Relaxed structures: Hf3ZrO8

A uniaxial stress strained Hf3ZrO8 along [001]. Positive strain is tensile. The atoms and the rest of the lattice relaxed, so that the only stress is the imposed one.

Hf3ZrO8 (P-42m), -2% uniaxial strain along [001], relaxed in PBEsol (ABINIT):
{"group": "P-42m", "cell": {"a": 5.047, "c": 5.053}, "sites": [["Hf", "1b", 0.5, 0.5, 0.5], ["Hf", "2e", 0, 0.5, 0], ["O", "4n", 0.2447, 0.2447, 0.2048], ["O", "4n", 0.2547, 0.2547, 0.707], ["Zr", "1c", 0, 0, 0.5]]}

Hf3ZrO8 (P-42m), -1% uniaxial strain along [001], relaxed in PBEsol (ABINIT):
{"group": "P-42m", "cell": {"a": 5.041, "c": 5.104}, "sites": [["Hf", "1b", 0.5, 0.5, 0.5], ["Hf", "2e", 0, 0.5, 0], ["O", "4n", 0.2462, 0.2462, 0.2016], ["O", "4n", 0.2537, 0.2537, 0.7037], ["Zr", "1c", 0, 0, 0.5]]}

Hf3ZrO8 (P-42m), +1% uniaxial strain along [001], relaxed in PBEsol (ABINIT):
{"group": "P-42m", "cell": {"a": 5.03, "c": 5.207}, "sites": [["Hf", "1b", 0.5, 0.5, 0.5], ["Hf", "2e", 0, 0.5, 0], ["O", "4n", 0.2473, 0.2473, 0.1958], ["O", "4n", 0.253, 0.253, 0.6978], ["Zr", "1c", 0, 0, 0.5]]}

Hf3ZrO8 (P-42m), +2% uniaxial strain along [001], relaxed in PBEsol (ABINIT):
{"group": "P-42m", "cell": {"a": 5.025, "c": 5.259}, "sites": [["Hf", "1b", 0.5, 0.5, 0.5], ["Hf", "2e", 0, 0.5, 0], ["O", "4n", 0.2477, 0.2477, 0.193], ["O", "4n", 0.2527, 0.2527, 0.695], ["Zr", "1c", 0, 0, 0.5]]}

Hf3ZrO8 (P-42m), +2% uniaxial strain along [001], other dimensions held, relaxed in PBEsol (ABINIT):
{"group": "P-42m", "cell": {"a": 5.035, "c": 5.259}, "sites": [["Hf", "1b", 0.5, 0.5, 0.5], ["Hf", "2e", 0, 0.5, 0], ["O", "4n", 0.2477, 0.2477, 0.1924], ["O", "4n", 0.2527, 0.2527, 0.6945], ["Zr", "1c", 0, 0, 0.5]]}
